Relaxed structures: InSe

The amount of Y in InSe was varied, by putting it in place of one In atom (site 1 of 2) in cells of 32 and 8 atoms. In each cell the atoms and the lattice relaxed.

InSe (P-6m2), relaxed in r2SCAN+D3(BJ)-ATM+SOC (our DFT code):
{"group": "P-6m2", "cell": {"a": 4.026, "c": 16.95}, "sites": [["In", "2g", 0, 0, 0.0822], ["In", "2h", "1/3", "2/3", 0.4178], ["Se", "2g", 0, 0, 0.3434], ["Se", "2i", "2/3", "1/3", 0.1566]]}

Y substituting for In (site 1 of 2) in InSe (P-6m2), 6.25% Y, relaxed in HSE06+D3 (VASP):
{"group": "P3m1", "cell": {"a": 8.151, "c": 16.736}, "sites": [["In", "1a", 0, 0, 0.9425], ["In", "1c", "2/3", "1/3", 0.4129], ["In", "1c", "2/3", "1/3", 0.5792], ["In", "3d", 0.0039, 0.5019, 0.0773], ["In", "3d", 0.165, 0.33, 0.5799], ["In", "3d", 0.1672, 0.3344, 0.4129], ["In", "3d", 0.5023, 0.0045, 0.911], ["Se", "1a", 0, 0, 0.3363], ["Se", "1a", 0, 0, 0.6544], ["Se", "1b", "1/3", "2/3", 0.1542], ["Se", "1b", "1/3", "2/3", 0.8421], ["Se", "3d", 0.0004, 0.5002, 0.6513], ["Se", "3d", 0.0008, 0.5004, 0.3405], ["Se", "3d", 0.3197, 0.1598, 0.8465], ["Se", "3d", 0.3724, 0.1862, 0.1613], ["Y", "1a", 0, 0, 0.1364]]}

Y substituting for In (site 1 of 2) in InSe (P-6m2), 6.25% Y, relaxed in rVV10 (our DFT code) (doubtful: the result may have an error that comes from the set-up or the analysis):
{"group": "P3m1", "cell": {"a": 8.349, "c": 16.422}, "sites": [["In", "1a", 0, 0, 0.9463], ["In", "1c", "2/3", "1/3", 0.4107], ["In", "1c", "2/3", "1/3", 0.5835], ["In", "3d", 0.0072, 0.5036, 0.0757], ["In", "3d", 0.1655, 0.331, 0.5857], ["In", "3d", 0.17, 0.34, 0.4126], ["In", "3d", 0.5024, 0.0048, 0.9034], ["Se", "1a", 0, 0, 0.3364], ["Se", "1a", 0, 0, 0.6624], ["Se", "1b", "1/3", "2/3", 0.1584], ["Se", "1b", "1/3", "2/3", 0.832], ["Se", "3d", 0.0009, 0.5005, 0.335], ["Se", "3d", 0.3154, 0.1577, 0.8397], ["Se", "3d", 0.3724, 0.1862, 0.162], ["Se", "3d", 0.5004, 0.0009, 0.6597], ["Y", "1a", 0, 0, 0.1493]]}

Y substituting for In (site 1 of 2) in InSe (P-6m2), 6.25% Y, relaxed in r2SCAN+D3(BJ) (our DFT code):
{"group": "P3m1", "cell": {"a": 8.149, "c": 16.543}, "sites": [["In", "1a", 0, 0, 0.9425], ["In", "1c", "2/3", "1/3", 0.4126], ["In", "1c", "2/3", "1/3", 0.5808], ["In", "3d", 0.0044, 0.5022, 0.0765], ["In", "3d", 0.1652, 0.3304, 0.582], ["In", "3d", 0.1677, 0.3353, 0.4133], ["In", "3d", 0.5022, 0.0045, 0.9085], ["Se", "1a", 0, 0, 0.3354], ["Se", "1a", 0, 0, 0.6576], ["Se", "1b", "1/3", "2/3", 0.1555], ["Se", "1b", "1/3", "2/3", 0.8382], ["Se", "3d", 0.0011, 0.5005, 0.3389], ["Se", "3d", 0.3184, 0.1592, 0.8434], ["Se", "3d", 0.3735, 0.1867, 0.162], ["Se", "3d", 0.5, 0, 0.6548], ["Y", "1a", 0, 0, 0.1393]]}

Y substituting for In (site 1 of 2) in InSe (P-6m2), 6.25% Y, relaxed in vdW-DF2 (VASP) (doubtful: the result may have an error that comes from the set-up or the analysis):
{"group": "P3m1", "cell": {"a": 8.618, "c": 16.982}, "sites": [["In", "1a", 0, 0, 0.9526], ["In", "1c", "2/3", "1/3", 0.4108], ["In", "1c", "2/3", "1/3", 0.5826], ["In", "3d", 0.0081, 0.5041, 0.074], ["In", "3d", 0.1656, 0.3312, 0.5851], ["In", "3d", 0.1712, 0.3424, 0.4131], ["In", "3d", 0.5033, 0.0067, 0.9026], ["Se", "1a", 0, 0, 0.3406], ["Se", "1a", 0, 0, 0.6586], ["Se", "1b", "1/3", "2/3", 0.1545], ["Se", "1b", "1/3", "2/3", 0.8359], ["Se", "3d", 0.0007, 0.5003, 0.3378], ["Se", "3d", 0.3171, 0.1585, 0.8432], ["Se", "3d", 0.3663, 0.1831, 0.1559], ["Se", "3d", 0.5003, 0.0007, 0.6557], ["Y", "1a", 0, 0, 0.1621]]}

Y substituting for In (site 1 of 2) in InSe (P-6m2), 6.25% Y, relaxed in r2SCAN+D3(BJ)-ATM+SOC (our DFT code):
{"group": "P3m1", "cell": {"a": 8.154, "c": 16.616}, "sites": [["In", "1a", 0, 0, 0.9421], ["In", "1c", "2/3", "1/3", 0.4129], ["In", "1c", "2/3", "1/3", 0.5804], ["In", "3d", 0.004, 0.502, 0.0767], ["In", "3d", 0.1652, 0.3304, 0.5813], ["In", "3d", 0.1675, 0.3349, 0.4133], ["In", "3d", 0.5023, 0.0046, 0.9093], ["Se", "1a", 0, 0, 0.3357], ["Se", "1a", 0, 0, 0.6568], ["Se", "1b", "1/3", "2/3", 0.155], ["Se", "1b", "1/3", "2/3", 0.8394], ["Se", "3d", 0.0001, 0.5001, 0.654], ["Se", "3d", 0.001, 0.5005, 0.3394], ["Se", "3d", 0.319, 0.1595, 0.8441], ["Se", "3d", 0.373, 0.1865, 0.1619], ["Y", "1a", 0, 0, 0.1377]]}

Y substituting for In (site 1 of 2) in InSe (P-6m2), 6.25% Y, relaxed in LDA (CP2K) (doubtful: the result may have an error that comes from the set-up or the analysis):
{"group": "P3m1", "cell": {"a": 8.081, "c": 16.044}, "sites": [["In", "1a", 0, 0, 0.9418], ["In", "1c", "2/3", "1/3", 0.4113], ["In", "1c", "2/3", "1/3", 0.5827], ["In", "3d", 0.0055, 0.5028, 0.0774], ["In", "3d", 0.1653, 0.3306, 0.5839], ["In", "3d", 0.1687, 0.3373, 0.4121], ["In", "3d", 0.5022, 0.0043, 0.9062], ["Se", "1a", 0, 0, 0.3332], ["Se", "1a", 0, 0, 0.6623], ["Se", "1b", "1/3", "2/3", 0.1595], ["Se", "1b", "1/3", "2/3", 0.8332], ["Se", "3d", 0.0007, 0.5003, 0.3344], ["Se", "3d", 0.3166, 0.1583, 0.8392], ["Se", "3d", 0.3735, 0.1867, 0.1657], ["Se", "3d", 0.5001, 0.0002, 0.6595], ["Y", "1a", 0, 0, 0.1411]]}

Y substituting for In (site 1 of 2) in InSe (P-6m2), 25% Y, relaxed in HSE06+D3 (VASP):
8
Lattice="4.0888 0 0 -2.0444 3.541 0 0 0 17.1248" pbc="T T T"
Y 1.006 2.372 0.97
Se 1.006 0.011 2.319
Se 1.006 0.011 6.128
In 1.006 2.372 7.343
In 1.006 2.372 10.135
Se 1.006 0.011 11.353
Se 1.006 2.372 14.539
In 3.05 1.191 15.787

Y substituting for In (site 1 of 2) in InSe (P-6m2), 25% Y, relaxed in rVV10 (our DFT code):
8
Lattice="4.1841 0 0 -2.092 3.6235 0 0 0 16.6934" pbc="T T T"
Y 1.03 2.427 0.922
Se 1.03 0.011 2.259
Se 1.03 0.011 5.877
In 1.03 2.427 7.126
In 1.03 2.427 9.967
Se 1.03 0.011 11.217
Se 1.03 2.427 14.099
In 3.122 1.219 15.381

Y substituting for In (site 1 of 2) in InSe (P-6m2), 25% Y, relaxed in r2SCAN+D3(BJ) (our DFT code):
8
Lattice="4.093 0 0 -2.0465 3.5447 0 0 0 16.944" pbc="T T T"
Y 1.007 2.374 0.93
Se 1.007 0.011 2.285
Se 1.007 0.011 6.055
In 1.007 2.374 7.279
In 1.007 2.374 10.069
Se 1.007 0.011 11.296
Se 1.007 2.374 14.34
In 3.054 1.193 15.595

Y substituting for In (site 1 of 2) in InSe (P-6m2), 25% Y, relaxed in vdW-DF2 (VASP):
8
Lattice="4.3469 0 0 -2.1735 3.7646 0 0 0 17.043" pbc="T T T"
Y 1.07 2.521 0.914
Se 1.07 0.012 2.17
Se 1.07 0.012 6.031
In 1.07 2.521 7.254
In 1.07 2.521 10.176
Se 1.07 0.012 11.401
Se 1.07 2.521 14.529
In 3.243 1.267 15.77

Y substituting for In (site 1 of 2) in InSe (P-6m2), 25% Y, relaxed in r2SCAN+D3(BJ)-ATM+SOC (our DFT code):
8
Lattice="4.0964 0 0 -2.0482 3.5476 0 0 0 17.0236" pbc="T T T"
Y 1.008 2.376 0.93
Se 1.008 0.011 2.285
Se 1.008 0.011 6.097
In 1.008 2.376 7.319
In 1.008 2.376 10.11
Se 1.008 0.011 11.335
Se 1.008 2.376 14.419
In 3.056 1.194 15.674

Y substituting for In (site 1 of 2) in InSe (P-6m2), 25% Y, relaxed in LDA (CP2K):
8
Lattice="4.039 0 0 -2.0195 3.4978 0 0 0 16.4397" pbc="T T T"
Y 0.994 2.343 0.884
Se 0.994 0.011 2.235
Se 0.994 0.011 5.804
In 0.994 2.343 7.046
In 0.994 2.343 9.799
Se 0.994 0.011 11.047
Se 0.994 2.343 13.869
In 3.013 1.177 15.146
